Relaxed structures: NbVW2

In NbVW2, every Nb atom was replaced by Ti, Mo or Hf. Each began in the structure of NbVW2, and the atoms and the lattice relaxed within its symmetry.

NbVW2 (F-43m), relaxed in LDA (VASP):
{"group": "F-43m", "cell": {"a": 6.236}, "sites": [["Nb", "4a", 0, 0, 0], ["V", "4c", 0.25, 0.25, 0.25], ["W", "4b", 0, 0, 0.5], ["W", "4d", 0.25, 0.25, 0.75]]}

NbVW2 (F-43m), relaxed in SOGGA (VASP):
{"group": "F-43m", "cell": {"a": 6.26}, "sites": [["Nb", "4a", 0, 0, 0], ["V", "4c", 0.25, 0.25, 0.25], ["W", "4b", 0, 0, 0.5], ["W", "4d", 0.25, 0.25, 0.75]]}

NbVW2 (F-43m), relaxed in rSCAN (VASP):
{"group": "F-43m", "cell": {"a": 6.308}, "sites": [["Nb", "4a", 0, 0, 0], ["V", "4c", 0.25, 0.25, 0.25], ["W", "4b", 0, 0, 0.5], ["W", "4d", 0.25, 0.25, 0.75]]}

NbVW2 (F-43m), relaxed in HSEsol (our DFT code):
{"group": "F-43m", "cell": {"a": 6.246}, "sites": [["Nb", "4a", 0, 0, 0], ["V", "4c", 0.25, 0.25, 0.25], ["W", "4b", 0, 0, 0.5], ["W", "4d", 0.25, 0.25, 0.75]]}

NbVW2 (F-43m), relaxed in WC (SIESTA):
{"group": "F-43m", "cell": {"a": 6.29}, "sites": [["Nb", "4a", 0, 0, 0], ["V", "4c", 0.25, 0.25, 0.25], ["W", "4b", 0, 0, 0.5], ["W", "4d", 0.25, 0.25, 0.75]]}

TiVW2 (F-43m), relaxed in PBEsol (our DFT code):
{"group": "F-43m", "cell": {"a": 6.212}, "sites": [["Ti", "4a", 0, 0, 0], ["V", "4c", 0.25, 0.25, 0.25], ["W", "4b", 0, 0, 0.5], ["W", "4d", 0.25, 0.25, 0.75]]}

TiVW2 (F-43m), relaxed in LDA (VASP):
{"group": "F-43m", "cell": {"a": 6.162}, "sites": [["Ti", "4a", 0, 0, 0], ["V", "4c", 0.25, 0.25, 0.25], ["W", "4b", 0, 0, 0.5], ["W", "4d", 0.25, 0.25, 0.75]]}

TiVW2 (F-43m), relaxed in rSCAN (VASP):
{"group": "F-43m", "cell": {"a": 6.253}, "sites": [["Ti", "4a", 0, 0, 0], ["V", "4c", 0.25, 0.25, 0.25], ["W", "4b", 0, 0, 0.5], ["W", "4d", 0.25, 0.25, 0.75]]}

TiVW2 (F-43m), relaxed in HSE06 (our DFT code):
{"group": "F-43m", "cell": {"a": 6.239}, "sites": [["Ti", "4a", 0, 0, 0], ["V", "4c", 0.25, 0.25, 0.25], ["W", "4b", 0, 0, 0.5], ["W", "4d", 0.25, 0.25, 0.75]]}

TiVW2 (F-43m), relaxed in HSEsol (our DFT code):
{"group": "F-43m", "cell": {"a": 6.195}, "sites": [["Ti", "4a", 0, 0, 0], ["V", "4c", 0.25, 0.25, 0.25], ["W", "4b", 0, 0, 0.5], ["W", "4d", 0.25, 0.25, 0.75]]}

TiVW2 (F-43m), relaxed in WC (SIESTA):
{"group": "F-43m", "cell": {"a": 6.23}, "sites": [["Ti", "4a", 0, 0, 0], ["V", "4c", 0.25, 0.25, 0.25], ["W", "4b", 0, 0, 0.5], ["W", "4d", 0.25, 0.25, 0.75]]}

MoVW2 (F-43m), relaxed in r2SCAN (our DFT code):
{"group": "F-43m", "cell": {"a": 6.236}, "sites": [["Mo", "4a", 0, 0, 0], ["V", "4c", 0.25, 0.25, 0.25], ["W", "4b", 0, 0, 0.5], ["W", "4d", 0.25, 0.25, 0.75]]}

MoVW2 (F-43m), relaxed in PBEsol (our DFT code):
{"group": "F-43m", "cell": {"a": 6.201}, "sites": [["Mo", "4a", 0, 0, 0], ["V", "4c", 0.25, 0.25, 0.25], ["W", "4b", 0, 0, 0.5], ["W", "4d", 0.25, 0.25, 0.75]]}

MoVW2 (F-43m), relaxed in LDA (VASP):
{"group": "F-43m", "cell": {"a": 6.162}, "sites": [["Mo", "4a", 0, 0, 0], ["V", "4c", 0.25, 0.25, 0.25], ["W", "4b", 0, 0, 0.5], ["W", "4d", 0.25, 0.25, 0.75]]}

MoVW2 (F-43m), relaxed in rSCAN (VASP):
{"group": "F-43m", "cell": {"a": 6.239}, "sites": [["Mo", "4a", 0, 0, 0], ["V", "4c", 0.25, 0.25, 0.25], ["W", "4b", 0, 0, 0.5], ["W", "4d", 0.25, 0.25, 0.75]]}

MoVW2 (F-43m), relaxed in HSE06 (our DFT code):
{"group": "F-43m", "cell": {"a": 6.216}, "sites": [["Mo", "4a", 0, 0, 0], ["V", "4c", 0.25, 0.25, 0.25], ["W", "4b", 0, 0, 0.5], ["W", "4d", 0.25, 0.25, 0.75]]}

MoVW2 (F-43m), relaxed in HSEsol (our DFT code):
{"group": "F-43m", "cell": {"a": 6.178}, "sites": [["Mo", "4a", 0, 0, 0], ["V", "4c", 0.25, 0.25, 0.25], ["W", "4b", 0, 0, 0.5], ["W", "4d", 0.25, 0.25, 0.75]]}

MoVW2 (F-43m), relaxed in WC (SIESTA):
{"group": "F-43m", "cell": {"a": 6.22}, "sites": [["Mo", "4a", 0, 0, 0], ["V", "4c", 0.25, 0.25, 0.25], ["W", "4b", 0, 0, 0.5], ["W", "4d", 0.25, 0.25, 0.75]]}

HfVW2 (F-43m), relaxed in PBEsol (our DFT code):
{"group": "F-43m", "cell": {"a": 6.354}, "sites": [["Hf", "4a", 0, 0, 0], ["V", "4c", 0.25, 0.25, 0.25], ["W", "4b", 0, 0, 0.5], ["W", "4d", 0.25, 0.25, 0.75]]}

HfVW2 (F-43m), relaxed in LDA (VASP):
{"group": "F-43m", "cell": {"a": 6.302}, "sites": [["Hf", "4a", 0, 0, 0], ["V", "4c", 0.25, 0.25, 0.25], ["W", "4b", 0, 0, 0.5], ["W", "4d", 0.25, 0.25, 0.75]]}

HfVW2 (F-43m), relaxed in SOGGA (VASP):
{"group": "F-43m", "cell": {"a": 6.343}, "sites": [["Hf", "4a", 0, 0, 0], ["V", "4c", 0.25, 0.25, 0.25], ["W", "4b", 0, 0, 0.5], ["W", "4d", 0.25, 0.25, 0.75]]}

HfVW2 (F-43m), relaxed in rSCAN (VASP):
{"group": "F-43m", "cell": {"a": 6.393}, "sites": [["Hf", "4a", 0, 0, 0], ["V", "4c", 0.25, 0.25, 0.25], ["W", "4b", 0, 0, 0.5], ["W", "4d", 0.25, 0.25, 0.75]]}

HfVW2 (F-43m), relaxed in HSE06 (our DFT code):
{"group": "F-43m", "cell": {"a": 6.388}, "sites": [["Hf", "4a", 0, 0, 0], ["V", "4c", 0.25, 0.25, 0.25], ["W", "4b", 0, 0, 0.5], ["W", "4d", 0.25, 0.25, 0.75]]}

HfVW2 (F-43m), relaxed in HSEsol (our DFT code):
{"group": "F-43m", "cell": {"a": 6.341}, "sites": [["Hf", "4a", 0, 0, 0], ["V", "4c", 0.25, 0.25, 0.25], ["W", "4b", 0, 0, 0.5], ["W", "4d", 0.25, 0.25, 0.75]]}

HfVW2 (F-43m), relaxed in WC (SIESTA):
{"group": "F-43m", "cell": {"a": 6.367}, "sites": [["Hf", "4a", 0, 0, 0], ["V", "4c", 0.25, 0.25, 0.25], ["W", "4b", 0, 0, 0.5], ["W", "4d", 0.25, 0.25, 0.75]]}

HfVW2 (F-43m), held on the lattice of NbVW2, relaxed in r2SCAN (our DFT code):
{"group": "F-43m", "cell": {"a": 6.309}, "sites": [["Hf", "4a", 0, 0, 0], ["V", "4c", 0.25, 0.25, 0.25], ["W", "4b", 0, 0, 0.5], ["W", "4d", 0.25, 0.25, 0.75]]}

HfVW2 (F-43m), held on the lattice of NbVW2, relaxed in PBEsol (our DFT code):
{"group": "F-43m", "cell": {"a": 6.269}, "sites": [["Hf", "4a", 0, 0, 0], ["V", "4c", 0.25, 0.25, 0.25], ["W", "4b", 0, 0, 0.5], ["W", "4d", 0.25, 0.25, 0.75]]}

HfVW2 (F-43m), held on the lattice of NbVW2, relaxed in LDA (VASP):
{"group": "F-43m", "cell": {"a": 6.236}, "sites": [["Hf", "4a", 0, 0, 0], ["V", "4c", 0.25, 0.25, 0.25], ["W", "4b", 0, 0, 0.5], ["W", "4d", 0.25, 0.25, 0.75]]}

HfVW2 (F-43m), held on the lattice of NbVW2, relaxed in rSCAN (VASP):
{"group": "F-43m", "cell": {"a": 6.308}, "sites": [["Hf", "4a", 0, 0, 0], ["V", "4c", 0.25, 0.25, 0.25], ["W", "4b", 0, 0, 0.5], ["W", "4d", 0.25, 0.25, 0.75]]}

HfVW2 (F-43m), held on the lattice of NbVW2, relaxed in HSE06 (our DFT code):
{"group": "F-43m", "cell": {"a": 6.288}, "sites": [["Hf", "4a", 0, 0, 0], ["V", "4c", 0.25, 0.25, 0.25], ["W", "4b", 0, 0, 0.5], ["W", "4d", 0.25, 0.25, 0.75]]}

HfVW2 (F-43m), held on the lattice of NbVW2, relaxed in HSEsol (our DFT code):
{"group": "F-43m", "cell": {"a": 6.246}, "sites": [["Hf", "4a", 0, 0, 0], ["V", "4c", 0.25, 0.25, 0.25], ["W", "4b", 0, 0, 0.5], ["W", "4d", 0.25, 0.25, 0.75]]}

HfVW2 (F-43m), held on the lattice of NbVW2, relaxed in WC (SIESTA):
{"group": "F-43m", "cell": {"a": 6.29}, "sites": [["Hf", "4a", 0, 0, 0], ["V", "4c", 0.25, 0.25, 0.25], ["W", "4b", 0, 0, 0.5], ["W", "4d", 0.25, 0.25, 0.75]]}
